Relaxed structures: HgZnSeTe

In HgZnSeTe, every Zn atom was replaced by Mg, Mn or Cd. Each began in the structure of HgZnSeTe, and the atoms and the lattice relaxed within its symmetry.

HgZnSeTe (P3m1), relaxed in r2SCAN (VASP):
{"group": "P3m1", "cell": {"a": 4.329, "c": 14.351}, "sites": [["Hg", "1b", "1/3", "2/3", 0.5104], ["Hg", "1c", "2/3", "1/3", 0.2596], ["Se", "1b", "1/3", "2/3", 0.6972], ["Se", "1c", "2/3", "1/3", 0.4438], ["Te", "1b", "1/3", "2/3", 0.175], ["Te", "1c", "2/3", "1/3", 0.9293], ["Zn", "1b", "1/3", "2/3", 0.9909], ["Zn", "1c", "2/3", "1/3", 0.7437]]}

HgZnSeTe (P3m1), relaxed in PBEsol (VASP):
{"group": "P3m1", "cell": {"a": 4.298, "c": 14.235}, "sites": [["Hg", "1b", "1/3", "2/3", 0.5103], ["Hg", "1c", "2/3", "1/3", 0.2597], ["Se", "1b", "1/3", "2/3", 0.6973], ["Se", "1c", "2/3", "1/3", 0.444], ["Te", "1b", "1/3", "2/3", 0.1752], ["Te", "1c", "2/3", "1/3", 0.9294], ["Zn", "1b", "1/3", "2/3", 0.9907], ["Zn", "1c", "2/3", "1/3", 0.7435]]}

HgZnSeTe (P3m1), relaxed in SOGGA (VASP):
{"group": "P3m1", "cell": {"a": 4.279, "c": 14.17}, "sites": [["Hg", "1b", "1/3", "2/3", 0.5104], ["Hg", "1c", "2/3", "1/3", 0.2599], ["Se", "1b", "1/3", "2/3", 0.6974], ["Se", "1c", "2/3", "1/3", 0.4441], ["Te", "1b", "1/3", "2/3", 0.1751], ["Te", "1c", "2/3", "1/3", 0.9292], ["Zn", "1b", "1/3", "2/3", 0.9907], ["Zn", "1c", "2/3", "1/3", 0.7431]]}

HgZnSeTe (P3m1), relaxed in PBEsol0 (VASP):
{"group": "P3m1", "cell": {"a": 4.29, "c": 14.068}, "sites": [["Hg", "1b", "1/3", "2/3", 0.5092], ["Hg", "1c", "2/3", "1/3", 0.2584], ["Se", "1b", "1/3", "2/3", 0.6966], ["Se", "1c", "2/3", "1/3", 0.4446], ["Te", "1b", "1/3", "2/3", 0.1771], ["Te", "1c", "2/3", "1/3", 0.9298], ["Zn", "1b", "1/3", "2/3", 0.9914], ["Zn", "1c", "2/3", "1/3", 0.743]]}

HgMgSeTe (P3m1), relaxed in r2SCAN (VASP):
{"group": "P3m1", "cell": {"a": 4.46, "c": 14.553}, "sites": [["Hg", "1b", "1/3", "2/3", 0.5047], ["Hg", "1c", "2/3", "1/3", 0.2628], ["Mg", "1b", "1/3", "2/3", 0.9949], ["Mg", "1c", "2/3", "1/3", 0.7339], ["Se", "1b", "1/3", "2/3", 0.6907], ["Se", "1c", "2/3", "1/3", 0.4474], ["Te", "1b", "1/3", "2/3", 0.1883], ["Te", "1c", "2/3", "1/3", 0.9274]]}

HgMgSeTe (P3m1), relaxed in PBEsol (VASP):
{"group": "P3m1", "cell": {"a": 4.439, "c": 14.454}, "sites": [["Hg", "1b", "1/3", "2/3", 0.5041], ["Hg", "1c", "2/3", "1/3", 0.2635], ["Mg", "1b", "1/3", "2/3", 0.9955], ["Mg", "1c", "2/3", "1/3", 0.7327], ["Se", "1b", "1/3", "2/3", 0.6899], ["Se", "1c", "2/3", "1/3", 0.4477], ["Te", "1b", "1/3", "2/3", 0.1898], ["Te", "1c", "2/3", "1/3", 0.9269]]}

HgMgSeTe (P3m1), relaxed in SOGGA (VASP):
{"group": "P3m1", "cell": {"a": 4.425, "c": 14.392}, "sites": [["Hg", "1b", "1/3", "2/3", 0.5038], ["Hg", "1c", "2/3", "1/3", 0.2638], ["Mg", "1b", "1/3", "2/3", 0.9958], ["Mg", "1c", "2/3", "1/3", 0.7321], ["Se", "1b", "1/3", "2/3", 0.6895], ["Se", "1c", "2/3", "1/3", 0.448], ["Te", "1b", "1/3", "2/3", 0.1904], ["Te", "1c", "2/3", "1/3", 0.9266]]}

HgMnSeTe (P3m1), spin-polarized, relaxed in r2SCAN (VASP):
{"group": "P3m1", "cell": {"a": 4.435, "c": 14.447}, "sites": [["Hg", "1b", "1/3", "2/3", 0.5057], ["Hg", "1c", "2/3", "1/3", 0.262], ["Mn", "1b", "1/3", "2/3", 0.9944], ["Mn", "1c", "2/3", "1/3", 0.7355], ["Se", "1b", "1/3", "2/3", 0.6934], ["Se", "1c", "2/3", "1/3", 0.4471], ["Te", "1b", "1/3", "2/3", 0.1839], ["Te", "1c", "2/3", "1/3", 0.9281]]}

HgMnSeTe (P3m1), spin-polarized, relaxed in PBEsol (VASP):
{"group": "P3m1", "cell": {"a": 4.378, "c": 14.203}, "sites": [["Hg", "1b", "1/3", "2/3", 0.5081], ["Hg", "1c", "2/3", "1/3", 0.2616], ["Mn", "1b", "1/3", "2/3", 0.9922], ["Mn", "1c", "2/3", "1/3", 0.7354], ["Se", "1b", "1/3", "2/3", 0.6972], ["Se", "1c", "2/3", "1/3", 0.4478], ["Te", "1b", "1/3", "2/3", 0.1796], ["Te", "1c", "2/3", "1/3", 0.9282]]}

HgMnSeTe (P3m1), spin-polarized, relaxed in SOGGA (VASP):
{"group": "P3m1", "cell": {"a": 4.361, "c": 14.124}, "sites": [["Hg", "1b", "1/3", "2/3", 0.5082], ["Hg", "1c", "2/3", "1/3", 0.2618], ["Mn", "1b", "1/3", "2/3", 0.992], ["Mn", "1c", "2/3", "1/3", 0.7347], ["Se", "1b", "1/3", "2/3", 0.6974], ["Se", "1c", "2/3", "1/3", 0.4482], ["Te", "1b", "1/3", "2/3", 0.1799], ["Te", "1c", "2/3", "1/3", 0.9278]]}

HgCdSeTe (P3m1), relaxed in r2SCAN (VASP):
{"group": "P3m1", "cell": {"a": 4.506, "c": 14.737}, "sites": [["Cd", "1b", "1/3", "2/3", 0.9999], ["Cd", "1c", "2/3", "1/3", 0.7351], ["Hg", "1b", "1/3", "2/3", 0.5001], ["Hg", "1c", "2/3", "1/3", 0.2638], ["Se", "1b", "1/3", "2/3", 0.6836], ["Se", "1c", "2/3", "1/3", 0.446], ["Te", "1b", "1/3", "2/3", 0.1926], ["Te", "1c", "2/3", "1/3", 0.9289]]}

HgCdSeTe (P3m1), relaxed in PBEsol (VASP):
{"group": "P3m1", "cell": {"a": 4.465, "c": 14.613}, "sites": [["Cd", "1b", "1/3", "2/3", 0], ["Cd", "1c", "2/3", "1/3", 0.7355], ["Hg", "1b", "1/3", "2/3", 0.5], ["Hg", "1c", "2/3", "1/3", 0.2637], ["Se", "1b", "1/3", "2/3", 0.6835], ["Se", "1c", "2/3", "1/3", 0.4458], ["Te", "1b", "1/3", "2/3", 0.1923], ["Te", "1c", "2/3", "1/3", 0.929]]}

HgCdSeTe (P3m1), relaxed in SOGGA (VASP):
{"group": "P3m1", "cell": {"a": 4.447, "c": 14.543}, "sites": [["Cd", "1b", "1/3", "2/3", 0.0002], ["Cd", "1c", "2/3", "1/3", 0.7352], ["Hg", "1b", "1/3", "2/3", 0.4998], ["Hg", "1c", "2/3", "1/3", 0.2639], ["Se", "1b", "1/3", "2/3", 0.6834], ["Se", "1c", "2/3", "1/3", 0.446], ["Te", "1b", "1/3", "2/3", 0.1926], ["Te", "1c", "2/3", "1/3", 0.9289]]}

HgCdSeTe (P3m1), relaxed in PBEsol0 (VASP):
{"group": "P3m1", "cell": {"a": 4.447, "c": 14.45}, "sites": [["Cd", "1b", "1/3", "2/3", 0.0001], ["Cd", "1c", "2/3", "1/3", 0.7352], ["Hg", "1b", "1/3", "2/3", 0.5002], ["Hg", "1c", "2/3", "1/3", 0.2623], ["Se", "1b", "1/3", "2/3", 0.6835], ["Se", "1c", "2/3", "1/3", 0.4461], ["Te", "1b", "1/3", "2/3", 0.1935], ["Te", "1c", "2/3", "1/3", 0.9292]]}

HgMnSeTe (P3m1), held on the lattice of HgZnSeTe, spin-polarized, relaxed in r2SCAN (VASP):
{"group": "P3m1", "cell": {"a": 4.328, "c": 14.358}, "sites": [["Hg", "1b", "1/3", "2/3", 0.5077], ["Hg", "1c", "2/3", "1/3", 0.264], ["Mn", "1b", "1/3", "2/3", 0.995], ["Mn", "1c", "2/3", "1/3", 0.7354], ["Se", "1b", "1/3", "2/3", 0.6933], ["Se", "1c", "2/3", "1/3", 0.4467], ["Te", "1b", "1/3", "2/3", 0.182], ["Te", "1c", "2/3", "1/3", 0.9259]]}

HgMnSeTe (P3m1), held on the lattice of HgZnSeTe, spin-polarized, relaxed in PBEsol (VASP):
{"group": "P3m1", "cell": {"a": 4.297, "c": 14.24}, "sites": [["Hg", "1b", "1/3", "2/3", 0.5101], ["Hg", "1c", "2/3", "1/3", 0.2632], ["Mn", "1b", "1/3", "2/3", 0.9932], ["Mn", "1c", "2/3", "1/3", 0.7361], ["Se", "1b", "1/3", "2/3", 0.6965], ["Se", "1c", "2/3", "1/3", 0.4467], ["Te", "1b", "1/3", "2/3", 0.1778], ["Te", "1c", "2/3", "1/3", 0.9264]]}

HgMnSeTe (P3m1), held on the lattice of HgZnSeTe, spin-polarized, relaxed in SOGGA (VASP):
{"group": "P3m1", "cell": {"a": 4.278, "c": 14.173}, "sites": [["Hg", "1b", "1/3", "2/3", 0.5103], ["Hg", "1c", "2/3", "1/3", 0.2636], ["Mn", "1b", "1/3", "2/3", 0.9931], ["Mn", "1c", "2/3", "1/3", 0.7354], ["Se", "1b", "1/3", "2/3", 0.6967], ["Se", "1c", "2/3", "1/3", 0.447], ["Te", "1b", "1/3", "2/3", 0.1779], ["Te", "1c", "2/3", "1/3", 0.9259]]}
